Relaxed structures: HfSe2

In HfSe2, every Hf atom was replaced by Ti, V or Zr. Each began in the structure of HfSe2, and the atoms and the lattice relaxed within its symmetry.

HfSe2 (Pbca), relaxed in HSE06:
{"group": "Pbca", "cell": {"a": 6.455, "b": 12.541, "c": 6.709}, "sites": [["Hf", "8c", 0.2283, 0.6104, 0.5569], ["Se", "8c", 0.0121, 0.5337, 0.2274], ["Se", "8c", 0.1545, 0.2043, 0.8879]]}

TiSe2 (Pbca), relaxed in r2SCAN:
{"group": "Pbca", "cell": {"a": 6.191, "b": 12.276, "c": 6.425}, "sites": [["Se", "8c", 0.0121, 0.5346, 0.2302], ["Se", "8c", 0.1493, 0.2071, 0.8822], ["Ti", "8c", 0.234, 0.6112, 0.5663]]}

TiSe2 (Pbca), relaxed in PBEsol:
{"group": "Pbca", "cell": {"a": 6.071, "b": 12.021, "c": 6.375}, "sites": [["Se", "8c", 0.017, 0.5394, 0.2238], ["Se", "8c", 0.1634, 0.2063, 0.8867], ["Ti", "8c", 0.2233, 0.6097, 0.567]]}

TiSe2 (Pbca), relaxed in HSE06:
{"group": "Pbca", "cell": {"a": 6.16, "b": 12.171, "c": 6.396}, "sites": [["Se", "8c", 0.0125, 0.534, 0.2293], ["Se", "8c", 0.1505, 0.2058, 0.8829], ["Ti", "8c", 0.2327, 0.6109, 0.5642]]}

VSe2 (Pbca), spin-polarized, relaxed in r2SCAN:
{"group": "Pbca", "cell": {"a": 6.007, "b": 12.121, "c": 6.4}, "sites": [["Se", "8c", 0.0179, 0.5311, 0.2297], ["Se", "8c", 0.1468, 0.21, 0.8823], ["V", "8c", 0.2181, 0.6176, 0.5587]]}

VSe2 (Pbca), spin-polarized, relaxed in PBEsol:
{"group": "Pbca", "cell": {"a": 5.92, "b": 11.626, "c": 6.293}, "sites": [["Se", "8c", 0.0205, 0.5357, 0.2182], ["Se", "8c", 0.1655, 0.2053, 0.8873], ["V", "8c", 0.2071, 0.613, 0.5554]]}

VSe2 (Pbca), spin-polarized, relaxed in HSE06 (doubtful):
{"group": "Pbca", "cell": {"a": 5.588, "b": 12.931, "c": 6.465}, "sites": [["Se", "8c", 0.0032, 0.0343, 0.2587], ["Se", "8c", 0.1669, 0.2065, 0.8961], ["V", "8c", 0.2248, 0.6207, 0.5595]]}

ZrSe2 (Pbca), relaxed in HSE06:
{"group": "Pbca", "cell": {"a": 6.461, "b": 12.624, "c": 6.74}, "sites": [["Se", "8c", 0.0111, 0.5353, 0.2288], ["Se", "8c", 0.153, 0.2047, 0.887], ["Zr", "8c", 0.2323, 0.6098, 0.5596]]}

VSe2 (Pbca), held on the lattice of HfSe2, spin-polarized, relaxed in r2SCAN:
{"group": "Pbca", "cell": {"a": 6.466, "b": 12.573, "c": 6.707}, "sites": [["Se", "8c", 0.0445, 0.7291, 0.6042], ["Se", "8c", 0.1851, 0.5132, 0.848], ["V", "8c", 0.1179, 0.1299, 0.6102]]}

VSe2 (Pbca), held on the lattice of HfSe2, spin-polarized, relaxed in PBEsol:
{"group": "Pbca", "cell": {"a": 6.388, "b": 12.315, "c": 6.666}, "sites": [["Se", "8c", 0.0412, 0.7272, 0.5867], ["Se", "8c", 0.1723, 0.5035, 0.8419], ["V", "8c", 0.1213, 0.1296, 0.6411]]}

VSe2 (Pbca), held on the lattice of HfSe2, spin-polarized, relaxed in HSE06:
{"group": "Pbca", "cell": {"a": 6.456, "b": 12.541, "c": 6.709}, "sites": [["Se", "8c", 0.0356, 0.7299, 0.6088], ["Se", "8c", 0.1891, 0.5158, 0.8501], ["V", "8c", 0.1226, 0.1299, 0.6054]]}
